Relaxed structures: Tl3AsSe3

Films of Tl3AsSe3 with (11-20) faces were cut to different thicknesses. Each has the bulk's composition, and bare surfaces. The in-plane lattice was held at the bulk's, and all atoms relaxed.

The (11-20) surface of Tl3AsSe3 (R3m), 4.9 Å film, relaxed in r2SCAN (VASP):
7
Lattice="7.2 0 0 -2.4 5.815 0 0 0 16.77" pbc="T T F"
Tl 3.376 5.67 5.752
Se 4.088 2.6 6.519
Se 7.121 0.014 8.385
Tl 3.183 0.37 8.385
As 5.329 3.428 8.385
Se 4.088 2.6 10.251
Tl 3.376 5.67 11.018

The (11-20) surface of Tl3AsSe3 (R3m), 9.8 Å film, relaxed in r2SCAN (VASP):
14
Lattice="7.2 0 0 -2.4 5.815 0 0 0 21.6626" pbc="T T F"
Tl -0.269 1.516 6.36
Se 2.796 1.941 6.624
As 4.446 2.845 8.062
Tl 0.713 5.182 8.294
Se 3.871 5.174 8.379
Tl 0.74 1.819 10.233
Se 3.862 1.874 10.166
Tl 3.14 4.727 11.429
Se -0.938 4.781 11.497
Se 1.471 2.267 13.284
Tl 5.513 2.275 13.369
As -0.354 5.753 13.6
Se 5.196 4.849 15.038
Tl 2.131 4.424 15.303

The (11-20) surface of Tl3AsSe3 (R3m), 9.8 Å film, relaxed in PBEsol (VASP):
14
Lattice="7.0493 0 0 -2.3498 5.6501 0 0 0 21.6626" pbc="T T F"
Tl -0.175 1.604 6.488
Se 2.82 1.83 6.644
As 4.403 2.738 8.168
Tl 0.7 4.981 8.327
Se 3.807 5.078 8.43
Se 3.674 1.766 10.239
Tl 0.592 1.778 10.256
Se -1.025 4.592 11.423
Tl 2.941 4.603 11.407
Se 1.458 2.253 13.232
Tl 5.399 2.156 13.335
As -0.297 5.563 13.494
Se -1.88 4.655 15.018
Tl 2.175 4.43 15.175

The (11-20) surface of Tl3AsSe3 (R3m), 14.7 Å film, relaxed in r2SCAN (VASP):
21
Lattice="7.2 0 0 -2.4 5.815 0 0 0 26.5551" pbc="T T F"
Tl -0.394 1.476 6.245
Se 2.657 1.899 6.566
As 4.34 2.809 7.962
Tl 0.583 5.145 8.228
Se 3.77 5.141 8.259
Se 3.818 1.852 10.092
Tl 0.646 1.798 10.168
Tl 2.931 4.716 11.281
Se -1.135 4.811 11.42
As 2.358 0.052 13.278
Se 1.422 2.265 13.278
Tl 5.465 2.351 13.278
Se -1.135 4.811 15.135
Tl 2.931 4.716 15.274
Tl 0.646 1.798 16.387
Se 3.818 1.852 16.464
Tl 0.583 5.145 18.327
Se 3.77 5.141 18.296
As 4.34 2.809 18.593
Se 2.657 1.899 19.99
Tl -0.394 1.476 20.31

The (11-20) surface of Tl3AsSe3 (R3m), 14.7 Å film, relaxed in PBEsol (VASP):
21
Lattice="7.0493 0 0 -2.3498 5.6501 0 0 0 26.5551" pbc="T T F"
Tl -0.292 1.561 6.427
Se 2.69 1.817 6.664
As 4.328 2.731 8.126
Tl 0.591 4.966 8.342
Se 3.724 5.067 8.383
Tl 0.55 1.76 10.234
Se 3.695 1.757 10.232
Tl 2.755 4.575 11.328
Se -1.213 4.626 11.427
Tl 5.34 2.194 13.278
Se 1.458 2.251 13.278
As -0.042 5.636 13.278
Se -1.213 4.626 15.128
Tl 2.755 4.575 15.227
Tl 0.55 1.76 16.321
Se 3.695 1.757 16.323
Tl 0.591 4.966 18.213
Se 3.724 5.067 18.172
As 4.328 2.731 18.429
Se 2.69 1.817 19.891
Tl -0.292 1.561 20.128
